Crystal record: Sr2FeSn2O7 (P-421m)

The starting structure is that of Sr2CoGe2O7 (P-421m), with Co replaced by Fe, and Ge replaced by Sn.

VASP relaxed the atoms and the lattice in PBE+U, with PBE PAW potentials (O, Fe_pv, Sr_sv, Sn_d), a 520 eV cutoff, Gaussian smearing of 0.05 eV, U = 5.3 eV on Fe d and 3×3×4 k-points along the computed cell's own vectors. r2SCAN was run once at that geometry, with no U, from the same starting spins. The spins are collinear and spin–orbit coupling is left out, so no moment has an orbital part. An atom's moment is the part within a sphere round it, so the atoms' moments needn't add up to the cell's. In a test, such moments on V to Ni lay typically 0.2 to 0.4 μB from measured ordered moments. In a test, a search of spin orders like the one below ended with antiparallel spins for three in four known antiferromagnets, and with parallel ones for seven in eight ferromagnets.

Computing times, on virtual CPUs of a shared Intel Xeon server
Method | k-points | Work | Runs | Total CPU time
PBE+U (VASP) | 3×3×4 | 1 cell of 24 atoms, relaxed | 6 | 2.4 h
r2SCAN (VASP) | 3×3×4 | 1 cell of 24 atoms, fixed geometry | 1 | 50 min
A total includes any relaxation, mostly from another method's geometry, and further runs for band edges, spin states, other properties or references, whose cells and meshes can differ.

A machine-learned potential finds that the relaxed structure, once disturbed, distorts and gains about 47 meV per atom or more. The PBE+U formation energy is against the pure elements, each relaxed by the same method but with no U on Fe. It includes the fitted corrections of Wang et al. (2021) that the Materials Project uses: −0.687 eV for each O and −2.256 eV for each Fe. In a test on known compounds, such values lay typically 0.05 eV per atom from measured enthalpies, and over 0.18 in one case of ten. It doesn't show whether the crystal is stable against other compounds.

Property | Method and value
Net spin moment of the 24-atom cell | PBE+U gives 0.00 μB, r2SCAN gives 0.00 μB
Formation energy | PBE+U gives −2.290 eV/atom
Volume | PBE+U gives 17.62 Å³ per atom

In PBE+U the state given has antiparallel spins that cancel, and a gap at the computed k-points. Its spins started with sizes of 5 μB on Fe. The crystal was first relaxed from a start with parallel spins, and one other pattern of signs was then tried at that geometry. That lay 2 meV per atom of Fe below the first state, so it was relaxed in its turn and is the one given. The first had parallel spins, with a net moment of 8.00 μB for this cell. So small a difference leaves the true order open. The relaxation kept the symmetry of the atoms and their starting spins. Any distortions of under 0.02 Å were then averaged out.

The crystal is tetragonal (P-421m). Its 24-atom cell in fractional coordinates:
a, b, c = 8.637, 8.637, 5.669 Å; α, β, γ = 90°, 90°, 90°
O 0.5 0 0.6963
O 0 0.5 0.3037
O 0.1347 0.3653 0.8125
O 0.6347 0.1347 0.1875
O 0.8653 0.6347 0.8125
O 0.3653 0.8653 0.1875
O 0.5986 0.3392 0.705
O 0.0986 0.1608 0.295
O 0.4014 0.6608 0.705
O 0.9014 0.8392 0.295
O 0.6608 0.5986 0.295
O 0.1608 0.9014 0.705
O 0.3392 0.4014 0.295
O 0.8392 0.0986 0.705
Fe 0 0 0.5
Fe 0.5 0.5 0.5
Sr 0.663 0.837 0.0199
Sr 0.163 0.663 0.9801
Sr 0.337 0.163 0.0199
Sr 0.837 0.337 0.9801
Sn 0.1473 0.3527 0.4687
Sn 0.6473 0.1473 0.5313
Sn 0.8527 0.6473 0.4687
Sn 0.3527 0.8527 0.5313

Spin moments in μB, in the same order of atoms:
PBE+U: 0.00 0.00 0.00 0.00 0.00 0.00 −0.03 0.03 −0.03 0.03 −0.03 0.03 −0.03 0.03 3.70 −3.70 0.00 0.00 0.00 0.00 0.00 0.00 0.00 0.00
r2SCAN: 0.00 0.00 0.00 0.00 0.00 0.00 −0.10 0.10 −0.10 0.10 −0.10 0.10 −0.10 0.10 3.76 −3.76 0.00 0.00 0.00 0.00 0.00 0.00 0.00 0.00